Relaxed structures: SnSi4C5

One point defect at a time was put into SnSi4C5: C vacancy (site 4 of 5); Si vacancy (site 2 of 4); Li interstitial. The perfect cell has 30 atoms. Its lattice was held, and the atoms relaxed.

A neutral Si vacancy (site 2 of 4) in SnSi4C5 (P3m1), 30-atom cell, spin-polarized, relaxed in PBE (VASP):
{"group": "P31m", "cell": {"a": 5.531, "c": 13.146}, "sites": [["C", "1a", 0, 0, 0.563], ["C", "1a", 0, 0, 0.956], ["C", "2b", "1/3", "2/3", 0.554], ["C", "2b", "1/3", "2/3", 0.9432], ["C", "3c", 0, 0.3347, 0.1291], ["C", "3c", 0, 0.405, 0.7429], ["C", "3c", 0, 0.668, 0.3683], ["Si", "1a", 0, 0, 0.4161], ["Si", "2b", "1/3", "2/3", 0.4124], ["Si", "2b", "1/3", "2/3", 0.8003], ["Si", "3c", 0, 0.3338, 0.9867], ["Si", "3c", 0, 0.3411, 0.6047], ["Sn", "3c", 0, 0.6683, 0.2011]]}

A neutral Li interstitial in SnSi4C5 (P3m1), 30-atom cell, relaxed in PBE (VASP):
{"group": "P31m", "cell": {"a": 5.531, "c": 13.146}, "sites": [["C", "1a", 0, 0, 0.362], ["C", "2b", "1/3", "2/3", 0.362], ["C", "3c", 0, 0.3318, 0.5532], ["C", "3c", 0, 0.3331, 0.9376], ["C", "3c", 0, 0.6655, 0.7465], ["C", "3c", 0, 0.667, 0.1241], ["Li", "1a", 0, 0, 0.5069], ["Si", "3c", 0, 0.333, 0.7937], ["Si", "3c", 0, 0.3435, 0.4049], ["Si", "3c", 0, 0.6542, 0.6035], ["Si", "3c", 0, 0.6668, 0.9841], ["Sn", "1a", 0, 0, 0.1945], ["Sn", "2b", "1/3", "2/3", 0.194]]}
